Relaxed structures: Mg14SnSb

Biaxial strain was applied to Mg14SnSb in the (001) plane. Positive strain is tensile. Indices refer to the conventional cell of the ordered crystal (Amm2). The atoms and the rest of the lattice relaxed, so that the only stress is the imposed one.

Mg14SnSb (Amm2), -1.2% biaxial strain in the (001) plane, relaxed in PBEsol (VASP):
{"group": "Amm2", "cell": {"a": 9.962, "b": 6.713, "c": 10.707}, "sites": [["Mg", "2a", 0, 0, 0.1574], ["Mg", "2a", 0, 0, 0.6585], ["Mg", "4c", 0.2483, 0, 0.8395], ["Mg", "4c", 0.2494, 0, 0.3369], ["Mg", "4d", 0, 0.2495, 0.4092], ["Mg", "4e", 0.5, 0.2468, 0.4135], ["Mg", "8f", 0.2524, 0.2492, 0.5873], ["Sb", "2b", 0.5, 0, 0.672], ["Sn", "2b", 0.5, 0, 0.1645]]}

Mg14SnSb (Amm2), +1.2% biaxial strain in the (001) plane, relaxed in PBEsol (VASP):
{"group": "Amm2", "cell": {"a": 10.204, "b": 6.877, "c": 10.529}, "sites": [["Mg", "2a", 0, 0, 0.153], ["Mg", "2a", 0, 0, 0.6539], ["Mg", "4c", 0.2481, 0, 0.8422], ["Mg", "4c", 0.2488, 0, 0.3398], ["Mg", "4d", 0, 0.2497, 0.4045], ["Mg", "4e", 0.5, 0.2462, 0.4129], ["Mg", "8f", 0.2522, 0.2495, 0.5899], ["Sb", "2b", 0.5, 0, 0.671], ["Sn", "2b", 0.5, 0, 0.1637]]}

Mg14SnSb (Amm2), +2.4% biaxial strain in the (001) plane, relaxed in PBEsol (VASP):
{"group": "Amm2", "cell": {"a": 10.325, "b": 6.958, "c": 10.4}, "sites": [["Mg", "2a", 0, 0, 0.1491], ["Mg", "2a", 0, 0, 0.65], ["Mg", "4c", 0.2481, 0, 0.8443], ["Mg", "4c", 0.2486, 0, 0.3417], ["Mg", "4d", 0, 0.2497, 0.4002], ["Mg", "4e", 0.5, 0.2454, 0.4133], ["Mg", "8f", 0.2519, 0.2493, 0.5918], ["Sb", "2b", 0.5, 0, 0.6714], ["Sn", "2b", 0.5, 0, 0.1634]]}

Mg14SnSb (Amm2), +2.4% biaxial strain in the (001) plane, other dimensions held, relaxed in PBEsol (VASP):
{"group": "Amm2", "cell": {"a": 10.325, "b": 6.958, "c": 10.629}, "sites": [["Mg", "2a", 0, 0, 0.1534], ["Mg", "2a", 0, 0, 0.6543], ["Mg", "4c", 0.2483, 0, 0.8419], ["Mg", "4c", 0.249, 0, 0.3395], ["Mg", "4d", 0, 0.2498, 0.4049], ["Mg", "4e", 0.5, 0.246, 0.4127], ["Mg", "8f", 0.2528, 0.2494, 0.5896], ["Sb", "2b", 0.5, 0, 0.6718], ["Sn", "2b", 0.5, 0, 0.1638]]}
